Relaxed structures: ZrS2

In ZrS2, every S atom was replaced by O, Se or Te. Each began in the structure of ZrS2, and the atoms and the lattice relaxed within its symmetry.

ZrS2 (R-3m), relaxed in HSE06+D3(BJ) (our DFT code):
{"group": "R-3m", "cell": {"a": 3.626, "c": 34.201}, "sites": [["S", "6c", 0, 0, 0.2088], ["S", "6c", 0, 0, 0.3735], ["Zr", "6c", 0, 0, 0.0824]]}

ZrO2 (R-3m), relaxed in rVV10 (our DFT code):
{"group": "R-3m", "cell": {"a": 3.449, "c": 22.569}, "sites": [["O", "6c", 0, 0, 0.1988], ["O", "6c", 0, 0, 0.3913], ["Zr", "6c", 0, 0, 0.0977]]}

ZrO2 (R-3m), relaxed in HSE06+D3(BJ) (our DFT code):
{"group": "R-3m", "cell": {"a": 3.389, "c": 21.984}, "sites": [["O", "6c", 0, 0, 0.1988], ["O", "6c", 0, 0, 0.3911], ["Zr", "6c", 0, 0, 0.0976]]}

ZrSe2 (R-3m), relaxed in rVV10 (our DFT code):
{"group": "R-3m", "cell": {"a": 3.823, "c": 37.543}, "sites": [["Se", "6c", 0, 0, 0.2086], ["Se", "6c", 0, 0, 0.3731], ["Zr", "6c", 0, 0, 0.0822]]}

ZrSe2 (R-3m), relaxed in HSE06+D3(BJ) (our DFT code):
{"group": "R-3m", "cell": {"a": 3.724, "c": 36.141}, "sites": [["Se", "6c", 0, 0, 0.2075], ["Se", "6c", 0, 0, 0.3719], ["Zr", "6c", 0, 0, 0.0822]]}

ZrTe2 (R-3m), relaxed in rVV10 (our DFT code):
{"group": "R-3m", "cell": {"a": 4.014, "c": 41.101}, "sites": [["Te", "6c", 0, 0, 0.2074], ["Te", "6c", 0, 0, 0.3715], ["Zr", "6c", 0, 0, 0.082]]}

ZrTe2 (R-3m), relaxed in HSE06+D3(BJ) (our DFT code):
{"group": "R-3m", "cell": {"a": 3.874, "c": 39.318}, "sites": [["Te", "6c", 0, 0, 0.2059], ["Te", "6c", 0, 0, 0.3696], ["Zr", "6c", 0, 0, 0.0818]]}

ZrTe2 (R-3m), relaxed in LDA (CP2K):
{"group": "R-3m", "cell": {"a": 3.878, "c": 40.3}, "sites": [["Te", "6c", 0, 0, 0.2074], ["Te", "6c", 0, 0, 0.3706], ["Zr", "6c", 0, 0, 0.0816]]}

ZrSe2 (R-3m), held on the lattice of ZrS2, relaxed in rVV10 (our DFT code):
{"group": "R-3m", "cell": {"a": 3.705, "c": 35.344}, "sites": [["Se", "6c", 0, 0, 0.2051], ["Se", "6c", 0, 0, 0.37], ["Zr", "6c", 0, 0, 0.0825]]}

ZrSe2 (R-3m), held on the lattice of ZrS2, relaxed in HSE06+D3(BJ) (our DFT code):
{"group": "R-3m", "cell": {"a": 3.626, "c": 34.218}, "sites": [["Se", "6c", 0, 0, 0.2046], ["Se", "6c", 0, 0, 0.3693], ["Zr", "6c", 0, 0, 0.0824]]}
